Relaxed structures: Cs2PdAuO4

Films of Cs2PdAuO4 with (010) faces were cut to different thicknesses. Each has the bulk's composition, and bare surfaces. Indices refer to the conventional cell of the ordered crystal (Amm2). The in-plane lattice was held at the bulk's, and all atoms relaxed.

Cs2PdAuO4 (Amm2), relaxed in r2SCAN+D3(BJ):
{"group": "Amm2", "cell": {"a": 5.991, "b": 5.038, "c": 12.575}, "sites": [["Au", "2b", 0.5, 0, 0.6838], ["Cs", "2a", 0, 0, 0.9934], ["Cs", "2b", 0.5, 0, 0.38], ["O", "4c", 0.2454, 0, 0.5828], ["O", "4c", 0.2543, 0, 0.7896], ["Pd", "2a", 0, 0, 0.6886]]}

The (010) surface of Cs2PdAuO4 (Amm2), 5.2 Å film, relaxed in r2SCAN:
16
Lattice="12.5076 0 0 0 5.9999 0 0 0 15.5917" pbc="T T F"
Cs 0.93 3 6.036
Cs 6.922 0 6.26
O 11.464 1.494 7.491
O 11.464 4.506 7.491
Pd 10.172 0 7.599
Au 10.18 3 7.602
O 8.889 1.503 7.722
O 8.889 4.496 7.722
O 2.635 1.503 7.87
O 2.635 4.496 7.87
Pd 3.918 0 7.993
Au 3.926 3 7.989
O 5.21 1.494 8.101
O 5.21 4.506 8.101
Cs 0.668 0 9.332
Cs 7.184 3 9.556

The (010) surface of Cs2PdAuO4 (Amm2), 5.2 Å film, relaxed in PBEsol:
16
Lattice="12.2662 0 0 0 5.9936 0 0 0 15.5917" pbc="T T F"
Cs 0.951 2.997 6.057
Cs 6.752 0 6.288
O 11.257 1.488 7.428
O 11.257 4.505 7.428
Pd 9.974 0 7.545
Au 9.984 2.997 7.548
O 8.703 1.5 7.679
O 8.703 4.493 7.679
O 2.569 1.5 7.913
O 2.569 4.493 7.913
Pd 3.841 0 8.047
Au 3.851 2.997 8.044
O 5.124 1.488 8.164
O 5.124 4.505 8.164
Cs 0.619 0 9.304
Cs 7.084 2.997 9.535

The (010) surface of Cs2PdAuO4 (Amm2), 5.2 Å film, relaxed in r2SCAN+D3(BJ):
16
Lattice="12.5762 0 0 0 5.9906 0 0 0 15.5917" pbc="T T F"
Cs 0.829 2.995 6.046
Cs 7.062 0 6.252
O 2.654 1.497 7.731
O 11.523 1.495 7.651
O 2.654 4.493 7.731
O 11.523 4.495 7.651
Pd 3.944 0 7.837
Pd 10.232 0 7.754
Au 3.945 2.995 7.837
Au 10.234 2.995 7.755
O 5.235 1.495 7.94
O 8.943 1.497 7.861
O 5.235 4.495 7.94
O 8.943 4.493 7.861
Cs 0.774 0 9.339
Cs 7.117 2.995 9.546

The (010) surface of Cs2PdAuO4 (Amm2), 7.8 Å film, relaxed in r2SCAN:
24
Lattice="12.5076 0 0 0 5.9999 0 0 0 18.1835" pbc="T T F"
Cs 6.468 0 6.625
Pd 10.167 0 6.584
O 8.887 1.509 6.613
O 11.469 1.487 6.601
Cs 1.394 3 6.589
Au 10.188 3 6.584
O 8.887 4.491 6.613
O 11.469 4.513 6.601
Cs 0.056 0 9.092
Pd 3.885 0 9.092
O 2.602 1.54 9.092
O 5.237 1.467 9.092
Au 3.955 3 9.092
Cs 7.777 3 9.092
O 2.602 4.46 9.092
O 5.237 4.533 9.092
Cs 6.468 0 11.558
Pd 10.167 0 11.6
O 8.887 1.509 11.571
O 11.469 1.487 11.582
Cs 1.394 3 11.595
Au 10.188 3 11.599
O 8.887 4.491 11.571
O 11.469 4.513 11.582

The (010) surface of Cs2PdAuO4 (Amm2), 7.8 Å film, relaxed in PBEsol:
24
Lattice="12.2662 0 0 0 5.9936 0 0 0 18.1835" pbc="T T F"
Cs 6.338 0 6.644
Pd 9.97 0 6.593
O 8.699 1.505 6.626
O 11.264 1.481 6.609
Cs 1.371 2.997 6.606
Au 9.992 2.997 6.593
O 8.699 4.488 6.626
O 11.264 4.512 6.609
Cs 0.045 0 9.092
Pd 3.808 0 9.092
O 2.536 1.536 9.092
O 5.152 1.461 9.092
Au 3.881 2.997 9.092
Cs 7.636 2.997 9.092
O 2.536 4.458 9.092
O 5.152 4.533 9.092
Cs 6.338 0 11.539
Pd 9.97 0 11.59
O 8.699 1.505 11.558
O 11.264 1.481 11.575
Cs 1.371 2.997 11.577
Au 9.992 2.997 11.591
O 8.699 4.488 11.558
O 11.264 4.512 11.575

The (010) surface of Cs2PdAuO4 (Amm2), 7.8 Å film, relaxed in r2SCAN+D3(BJ):
24
Lattice="12.5762 0 0 0 5.9906 0 0 0 18.1835" pbc="T T F"
Cs 6.518 0 6.65
Pd 10.223 0 6.637
Cs 1.386 2.995 6.613
Au 10.244 2.995 6.638
O 8.941 1.506 6.664
O 11.526 1.485 6.653
O 8.941 4.485 6.664
O 11.526 4.506 6.653
Cs 0.083 0 9.092
Pd 3.906 0 9.092
O 2.622 1.538 9.092
O 5.26 1.464 9.092
Au 3.976 2.995 9.092
Cs 7.793 2.995 9.092
O 2.622 4.452 9.092
O 5.26 4.527 9.092
Cs 6.518 0 11.534
Pd 10.223 0 11.546
O 8.941 1.506 11.52
O 11.526 1.485 11.53
Au 10.244 2.995 11.545
O 8.941 4.485 11.52
O 11.526 4.506 11.53
Cs 1.386 2.995 11.57

The (010) surface of Cs2PdAuO4 (Amm2), 10.4 Å film, relaxed in r2SCAN:
32
Lattice="12.5076 0 0 0 5.9999 0 0 0 20.7752" pbc="T T F"
Cs 1.35 3 6.429
Cs 6.511 0 6.504
Pd 10.164 0 6.797
O 8.887 1.511 6.846
O 11.466 1.485 6.798
Au 10.188 3 6.802
O 8.887 4.489 6.846
O 11.466 4.515 6.798
Pd 3.894 0 8.839
O 2.615 1.529 8.807
Au 3.954 3 8.836
O 2.615 4.471 8.807
O 5.232 1.473 8.865
O 5.232 4.527 8.865
Cs 0.065 0 9.267
Cs 7.769 3 9.314
Cs 6.319 0 11.508
Cs 1.515 3 11.461
Pd 10.148 0 11.936
O 11.486 1.473 11.91
Au 10.208 3 11.939
O 11.486 4.527 11.91
O 8.869 1.529 11.968
O 8.869 4.471 11.968
O 2.634 1.511 13.929
O 2.634 4.489 13.929
Pd 3.91 0 13.978
O 5.212 1.485 13.978
Au 3.934 3 13.973
O 5.212 4.515 13.978
Cs 0.257 0 14.271
Cs 7.604 3 14.346

The (010) surface of Cs2PdAuO4 (Amm2), 10.4 Å film, relaxed in PBEsol:
32
Lattice="12.2662 0 0 0 5.9936 0 0 0 20.7752" pbc="T T F"
Cs 6.377 0 6.532
Cs 1.33 2.997 6.455
Pd 9.966 0 6.808
O 11.259 1.479 6.8
Au 9.99 2.997 6.81
O 11.259 4.514 6.8
O 8.699 1.507 6.864
O 8.699 4.487 6.864
Pd 3.819 0 8.846
O 2.55 1.525 8.81
Au 3.88 2.997 8.844
O 2.55 4.469 8.81
O 5.148 1.468 8.878
O 5.148 4.526 8.878
Cs 0.058 0 9.266
Cs 7.625 2.997 9.315
Cs 6.191 0 11.509
Cs 1.492 2.997 11.46
Pd 9.952 0 11.929
O 11.281 1.468 11.897
Au 10.014 2.997 11.931
O 11.281 4.526 11.897
O 8.683 1.525 11.965
O 8.683 4.469 11.965
O 2.566 1.507 13.912
O 2.566 4.487 13.912
Pd 3.833 0 13.967
O 5.126 1.479 13.975
Au 3.857 2.997 13.965
O 5.126 4.514 13.975
Cs 0.244 0 14.243
Cs 7.463 2.997 14.321

The (010) surface of Cs2PdAuO4 (Amm2), 10.4 Å film, relaxed in r2SCAN+D3(BJ):
32
Lattice="12.5762 0 0 0 5.9906 0 0 0 20.7752" pbc="T T F"
Cs 1.336 2.995 6.485
Cs 6.569 0 6.56
Pd 10.22 0 6.902
O 8.942 1.508 6.947
O 11.524 1.483 6.901
Au 10.244 2.995 6.907
O 8.942 4.483 6.947
O 11.524 4.508 6.901
O 2.636 1.527 8.825
O 2.636 4.464 8.825
Pd 3.915 0 8.858
O 5.254 1.47 8.882
Au 3.976 2.995 8.855
O 5.254 4.52 8.882
Cs 0.093 0 9.31
Cs 7.782 2.995 9.359
Cs 1.494 2.995 11.417
Cs 6.381 0 11.465
Pd 10.203 0 11.917
O 11.542 1.47 11.893
Au 10.264 2.995 11.92
O 11.542 4.52 11.893
O 8.924 1.527 11.95
O 8.924 4.464 11.95
O 2.654 1.508 13.828
O 2.654 4.483 13.828
Pd 3.932 0 13.873
O 5.236 1.483 13.874
Au 3.956 2.995 13.868
O 5.236 4.508 13.874
Cs 0.281 0 14.215
Cs 7.624 2.995 14.29

The (010) surface of Cs2PdAuO4 (Amm2), 13.0 Å film, relaxed in r2SCAN:
40
Lattice="12.5076 0 0 0 5.9999 0 0 0 23.367" pbc="T T F"
Cs 1.376 3 6.513
Cs 6.481 0 6.578
Pd 10.163 0 6.649
O 8.886 1.51 6.686
O 11.463 1.485 6.657
Au 10.185 3 6.652
O 8.886 4.49 6.686
O 11.463 4.515 6.657
O 2.611 1.534 8.947
O 2.611 4.466 8.947
Pd 3.887 0 8.97
O 5.227 1.469 8.99
Au 3.951 3 8.969
O 5.227 4.531 8.99
Cs 0.073 0 9.159
Cs 7.763 3 9.182
Cs 6.258 0 11.683
Pd 10.164 0 11.683
O 8.887 1.521 11.683
O 11.496 1.479 11.683
Cs 1.584 3 11.683
Au 10.219 3 11.683
O 8.887 4.479 11.683
O 11.496 4.521 11.683
Cs 0.073 0 14.208
Cs 7.763 3 14.185
Pd 3.887 0 14.397
O 2.611 1.534 14.42
O 5.227 1.469 14.376
Au 3.951 3 14.398
O 2.611 4.466 14.42
O 5.227 4.531 14.376
Pd 10.163 0 16.718
O 8.886 1.51 16.681
O 11.463 1.485 16.71
Au 10.185 3 16.715
O 8.886 4.49 16.681
O 11.463 4.515 16.71
Cs 6.481 0 16.789
Cs 1.376 3 16.854

The (010) surface of Cs2PdAuO4 (Amm2), 13.0 Å film, relaxed in PBEsol:
40
Lattice="12.2662 0 0 0 5.9936 0 0 0 23.367" pbc="T T F"
Cs 1.354 2.997 6.538
Cs 6.349 0 6.607
Pd 9.965 0 6.664
O 8.698 1.506 6.707
O 11.256 1.48 6.669
Au 9.988 2.997 6.666
O 8.698 4.488 6.707
O 11.256 4.514 6.669
Pd 3.811 0 8.978
O 2.545 1.529 8.951
O 5.142 1.464 9.005
Au 3.876 2.997 8.978
O 2.545 4.464 8.951
O 5.142 4.53 9.005
Cs 0.061 0 9.161
Cs 7.622 2.997 9.192
Cs 6.133 0 11.683
Pd 9.971 0 11.683
O 8.703 1.516 11.683
O 11.294 1.474 11.683
Cs 1.559 2.997 11.683
Au 10.026 2.997 11.683
O 8.703 4.477 11.683
O 11.294 4.52 11.683
Cs 0.061 0 14.205
Cs 7.622 2.997 14.175
Pd 3.811 0 14.389
O 2.545 1.529 14.416
O 5.142 1.464 14.362
Au 3.876 2.997 14.389
O 2.545 4.464 14.416
O 5.142 4.53 14.362
Pd 9.965 0 16.703
O 8.698 1.506 16.66
O 11.256 1.48 16.698
Au 9.988 2.997 16.701
O 8.698 4.488 16.66
O 11.256 4.514 16.698
Cs 6.349 0 16.76
Cs 1.354 2.997 16.829

The (010) surface of Cs2PdAuO4 (Amm2), 13.0 Å film, relaxed in r2SCAN+D3(BJ):
40
Lattice="12.5762 0 0 0 5.9906 0 0 0 23.367" pbc="T T F"
Cs 1.366 2.995 6.612
Cs 6.534 0 6.674
Pd 10.22 0 6.782
O 8.942 1.507 6.815
O 11.52 1.483 6.788
Au 10.241 2.995 6.784
O 8.942 4.484 6.815
O 11.52 4.507 6.788
Pd 3.907 0 9.035
O 2.631 1.533 9.012
Au 3.974 2.995 9.033
O 2.631 4.458 9.012
O 5.25 1.465 9.052
O 5.25 4.526 9.052
Cs 0.105 0 9.229
Cs 7.774 2.995 9.25
Cs 6.311 0 11.683
Pd 10.219 0 11.683
O 8.942 1.517 11.683
O 11.552 1.477 11.683
Cs 1.573 2.995 11.683
Au 10.275 2.995 11.683
O 8.942 4.473 11.683
O 11.552 4.513 11.683
Cs 0.105 0 14.138
Cs 7.774 2.995 14.117
Pd 3.907 0 14.332
O 5.25 1.465 14.315
Au 3.974 2.995 14.333
O 5.25 4.526 14.315
O 2.631 1.533 14.355
O 2.631 4.458 14.355
Pd 10.22 0 16.585
O 8.942 1.507 16.552
O 11.52 1.483 16.579
Au 10.241 2.995 16.583
O 8.942 4.484 16.552
O 11.52 4.507 16.579
Cs 6.534 0 16.693
Cs 1.366 2.995 16.755
